Relaxed structures: Na2MnGeO4

In Na2MnGeO4, one Mn atom in 4 was replaced by Fe, Cu or Sb. All runs used one cell of 32 atoms, in which the atoms and the lattice relaxed.

Na2MnGeO4 (Pc), spin-polarized, relaxed in r2SCAN:
{"group": "Pc", "cell": {"a": 5.399, "b": 5.755, "c": 8.911, "beta": 127.14}, "sites": [["Ge", "2a", 0.4855, 0.1813, 0.5013], ["Mn", "2a", 0.7365, 0.3202, 0.2468], ["Na", "2a", 0.2514, 0.3233, 0.7545], ["Na", "2a", 0.9986, 0.1685, 0.9992], ["O", "2a", 0.1398, 0.2002, 0.4801], ["O", "2a", 0.4138, 0.2994, 0.296], ["O", "2a", 0.5925, 0.1134, 0.0219], ["O", "2a", 0.7774, 0.3372, 0.7047]]}

Na2MnGeO4 (Pc), spin-polarized, relaxed in PBEsol:
{"group": "Pc", "cell": {"a": 5.413, "b": 5.748, "c": 8.91, "beta": 127.26}, "sites": [["Ge", "2a", 0.4858, 0.1824, 0.5014], ["Mn", "2a", 0.7359, 0.3195, 0.2466], ["Na", "2a", 0.2504, 0.3248, 0.7544], ["Na", "2a", 0.9973, 0.1684, 0.9992], ["O", "2a", 0.137, 0.2019, 0.4779], ["O", "2a", 0.4174, 0.2989, 0.2952], ["O", "2a", 0.5939, 0.1145, 0.0238], ["O", "2a", 0.7777, 0.3408, 0.7059]]}

Na2MnGeO4 (Pc), spin-polarized, relaxed in HSE06:
{"group": "Pc", "cell": {"a": 5.437, "b": 5.781, "c": 8.932, "beta": 127.31}, "sites": [["Ge", "2a", 0.4856, 0.182, 0.5013], ["Mn", "2a", 0.7364, 0.3196, 0.2471], ["Na", "2a", 0.2503, 0.3236, 0.7543], ["Na", "2a", 0.9973, 0.1652, 0.9992], ["O", "2a", 0.1429, 0.2009, 0.48], ["O", "2a", 0.4149, 0.2993, 0.2968], ["O", "2a", 0.5921, 0.1108, 0.0221], ["O", "2a", 0.776, 0.3379, 0.7037]]}

Fe substituting for Mn in Na2MnGeO4 (Pc), 1 in 4, spin-polarized, relaxed in r2SCAN:
32
Lattice="5.4098 5.7745 -0.0024 -5.3863 5.7523 -0.0221 -5.3791 -0.0262 7.0522" pbc="T T T"
Na 0.013 0.974 0.011
Na 0.003 6.726 -0.009
O -0.847 4.6 0.11
O -0.832 10.386 0.126
O 2.075 4.009 1.419
O -3.318 4.05 1.418
Na -2.702 1.857 1.739
Na -2.649 7.604 1.708
Mn 0.066 3.906 1.771
Mn 0.087 9.686 1.776
O -0.414 1.946 2.086
O -0.345 7.71 2.079
O -5.775 5.103 3.368
O -0.35 5.114 3.358
Na -2.66 4.798 3.506
Ge -5.319 6.803 3.51
Ge 0.118 6.807 3.529
Na -2.669 10.544 3.51
O -3.563 6.906 3.648
O -3.541 1.138 3.719
O -6.029 7.485 4.974
O -0.621 7.482 4.976
Na -5.321 3.863 5.233
Na -5.356 9.643 5.229
Fe -2.623 1.842 5.336
Mn -2.629 7.581 5.305
O -3.004 3.78 5.563
O -3.072 9.551 5.574
O -8.436 6.385 6.83
O -3.073 6.369 6.884
Ge -7.977 4.682 7.003
Ge -2.574 4.684 7.031

Fe substituting for Mn in Na2MnGeO4 (Pc), 1 in 4, spin-polarized, relaxed in PBEsol:
32
Lattice="5.4231 5.7629 -0.0019 -5.4099 5.7505 -0.0276 -5.3935 -0.0244 7.0362" pbc="T T T"
Na 0.024 0.972 0.012
Na 0.008 6.712 -0.003
O -0.851 4.582 0.125
O -0.843 10.364 0.133
O 2.053 4.004 1.419
O -3.36 4.056 1.414
Na -2.707 1.87 1.73
Na -2.659 7.609 1.703
Mn 0.066 3.903 1.767
Mn 0.079 9.678 1.767
O -0.415 1.964 2.079
O -0.349 7.722 2.066
O -5.801 5.092 3.343
O -0.345 5.1 3.339
Na -2.662 4.798 3.492
Ge -5.344 6.8 3.498
Ge 0.111 6.806 3.522
Na -2.685 10.537 3.494
O -3.549 1.162 3.728
O -3.58 6.909 3.653
O -6.078 7.467 4.975
O -0.653 7.468 4.975
Na -5.338 3.853 5.218
Na -5.373 9.623 5.213
Fe -2.618 1.834 5.317
Mn -2.64 7.568 5.292
O -3.01 3.751 5.533
O -3.083 9.519 5.545
O -8.45 6.395 6.794
O -3.084 6.364 6.852
Ge -8.004 4.675 6.979
Ge -2.586 4.669 7.011

Fe substituting for Mn in Na2MnGeO4 (Pc), 1 in 4, spin-polarized, relaxed in HSE06:
32
Lattice="5.4472 5.7955 0.0016 -5.4239 5.7737 -0.0193 -5.4157 -0.0219 7.0547" pbc="T T T"
Na 0.018 0.959 0.009
Na 0.011 6.735 -0.006
O -0.872 4.615 0.117
O -0.857 10.418 0.133
O 2.088 4.033 1.421
O -3.343 4.059 1.418
Na -2.707 1.862 1.743
Na -2.668 7.638 1.712
Mn 0.07 3.928 1.774
Mn 0.09 9.724 1.779
O -0.407 1.958 2.093
O -0.353 7.743 2.089
O -5.807 5.137 3.368
O -0.355 5.148 3.361
Na -2.675 4.83 3.514
Ge -5.35 6.833 3.514
Ge 0.116 6.837 3.531
Na -2.677 10.605 3.52
O -3.586 1.145 3.711
O -3.598 6.936 3.652
O -6.063 7.516 4.97
O -0.626 7.511 4.973
Na -5.359 3.88 5.242
Na -5.387 9.682 5.239
Fe -2.636 1.844 5.333
Mn -2.642 7.611 5.306
O -3.033 3.799 5.58
O -3.088 9.588 5.592
O -8.497 6.395 6.843
O -3.086 6.388 6.889
Ge -8.035 4.701 7.013
Ge -2.595 4.704 7.036

Cu substituting for Mn in Na2MnGeO4 (Pc), 1 in 4, spin-polarized, relaxed in r2SCAN:
32
Lattice="5.2625 5.5847 0.0065 -5.3827 5.6964 -0.0029 -5.3107 0.0577 7.2343" pbc="T T T"
Na -0.14 6.628 0.002
O -0.858 4.454 0.137
O -0.94 10.199 0.117
O 2.025 3.94 1.493
O -3.33 4.061 1.46
Na -2.666 1.867 1.713
Mn 0.028 3.854 1.84
Na -2.737 7.48 1.847
Mn -0.077 9.495 1.789
O -0.392 1.878 2.146
O -0.454 7.522 2.148
O -5.8 4.982 3.435
O -0.316 4.986 3.493
Ge -5.35 6.672 3.599
Ge 0.063 6.709 3.624
Na -2.841 10.392 3.648
O -3.445 1.338 3.737
Na -2.701 4.623 3.66
O -3.603 6.779 3.805
O -6.098 7.289 5.075
O -0.687 7.331 5.085
Cu -2.622 1.73 5.442
Na -5.33 3.907 5.381
Na -5.476 9.478 5.404
Mn -2.687 7.478 5.456
O -3.103 3.704 5.791
O -3.179 9.449 5.781
O -3.129 6.314 7.057
O -8.255 6.469 7.1
Na -5.252 1.094 7.214
Ge -2.628 4.624 7.216
Ge -7.908 4.73 7.217

Cu substituting for Mn in Na2MnGeO4 (Pc), 1 in 4, spin-polarized, relaxed in PBEsol:
32
Lattice="5.2751 5.67 0.0066 -5.3005 5.6938 0.0053 -5.2814 0.0192 7.2151" pbc="T T T"
Na -0.118 6.655 0.009
O -0.816 4.435 0.158
O -0.819 10.313 0.197
O -3.32 3.975 1.462
O 2.011 4.044 1.502
Na -2.612 1.826 1.755
Mn 0.058 3.898 1.844
Na -2.689 7.544 1.782
Mn 0.004 9.563 1.806
O -0.318 1.938 2.135
O -0.421 7.637 2.14
O -5.665 4.998 3.419
O -0.329 5.026 3.443
Na -2.651 4.597 3.633
Ge -5.204 6.705 3.603
Ge 0.075 6.755 3.604
O -3.455 1.268 3.745
Na -2.702 10.466 3.688
O -3.432 6.77 3.76
O -5.895 7.355 5.082
O -0.723 7.38 5.064
Cu -2.567 1.732 5.437
Na -5.236 3.847 5.37
Mn -2.67 7.49 5.413
Na -5.405 9.534 5.41
O -2.983 3.764 5.77
O -3.08 9.426 5.761
O -3.052 6.397 7.04
O -8.226 6.376 7.097
Na -5.216 1.083 7.179
Ge -7.857 4.657 7.205
Ge -2.571 4.689 7.203

Sb substituting for Mn in Na2MnGeO4 (Pc), 1 in 4, spin-polarized, relaxed in r2SCAN:
32
Lattice="5.3645 6.0386 -0.0592 -5.3002 5.9842 -0.0117 -5.3585 -0.0714 7.0733" pbc="T T T"
Na -0.134 0.987 0.009
Na 0.052 6.949 -0.034
O -0.826 4.785 0.069
O -0.727 10.861 0.102
O 2.085 4.226 1.295
O -3.223 4.035 1.461
Mn 0.093 4.033 1.708
Na -2.557 7.988 1.731
Mn 0.12 10.047 1.726
Na -2.694 1.912 1.859
O -0.4 2.064 2.02
O -0.168 8.019 2.071
O -5.725 5.343 3.275
O -0.183 5.356 3.277
Na -2.563 5.147 3.362
Ge -5.286 7.052 3.411
Ge 0.186 7.066 3.519
Na -2.667 10.961 3.491
O -3.54 7.197 3.599
O -3.401 1.124 3.893
O -6.072 7.737 4.861
O -0.67 7.74 4.885
Na -5.299 3.991 5.17
Na -5.373 9.984 5.178
Mn -2.659 7.831 5.296
O -2.924 4.34 5.396
O -3.049 9.819 5.53
Sb -2.784 2.014 5.746
Ge -7.943 4.65 7.049
Ge -2.523 4.983 6.994
O -8.562 6.294 6.977
O -2.965 6.695 6.973

Sb substituting for Mn in Na2MnGeO4 (Pc), 1 in 4, spin-polarized, relaxed in PBEsol:
32
Lattice="5.3452 6.0301 -0.0914 -5.355 6.0407 -0.0955 -5.3417 -0.1072 7.026" pbc="T T T"
Na 0.039 6.937 -0.051
O -0.816 10.84 -0.053
Na -0.097 0.929 0.064
O -0.828 4.783 0.072
O 2.036 4.198 1.234
O -3.325 4.076 1.376
Mn 0.02 10.064 1.59
Mn 0.079 4.021 1.675
Na -2.666 8.038 1.665
Na -2.672 1.974 1.767
O -0.29 8.062 1.989
O -0.384 2.079 2.066
O -5.792 5.364 3.163
O -0.199 5.35 3.223
Na -2.602 5.154 3.282
Na -2.748 11.023 3.311
Ge -5.332 7.075 3.361
Ge 0.11 7.089 3.427
O -3.573 7.217 3.588
O -3.417 1.195 3.784
O -6.169 7.727 4.87
O -0.605 7.759 4.898
Na -5.335 9.984 5.004
Na -5.392 4.028 5.059
Mn -2.619 7.849 5.225
O -2.998 4.232 5.274
O -3.021 9.832 5.354
Sb -2.786 1.978 5.588
O -2.956 6.645 6.832
Ge -7.936 4.655 6.944
Ge -2.55 4.913 6.872
O -8.473 6.346 6.851

Sb substituting for Mn in Na2MnGeO4 (Pc), 1 in 4, spin-polarized, relaxed in HSE06:
32
Lattice="5.4026 6.0446 -0.0549 -5.3458 5.9973 -0.0048 -5.4022 -0.0612 7.0861" pbc="T T T"
Na -0.119 0.972 0.012
Na 0.045 6.959 -0.024
O -0.853 4.792 0.076
O -0.764 10.873 0.108
O 2.098 4.23 1.298
O -3.251 4.056 1.464
Mn 0.097 4.052 1.711
Na -2.581 8.007 1.748
Mn 0.121 10.078 1.732
Na -2.698 1.924 1.858
O -0.394 2.07 2.029
O -0.184 8.043 2.094
O -5.768 5.369 3.285
O -0.191 5.381 3.287
Na -2.587 5.16 3.387
Ge -5.331 7.074 3.426
Ge 0.179 7.086 3.532
Na -2.68 11.003 3.515
O -3.586 7.213 3.614
O -3.448 1.142 3.9
O -0.678 7.75 4.898
O -6.135 7.754 4.859
Na -5.338 4.011 5.197
Na -5.416 10.007 5.203
Mn -2.675 7.84 5.308
O -2.964 4.346 5.423
O -3.079 9.83 5.562
Sb -2.812 2.012 5.747
Ge -2.555 4.992 7.011
O -8.627 6.308 6.966
O -3.002 6.7 6.992
Ge -8.009 4.667 7.064
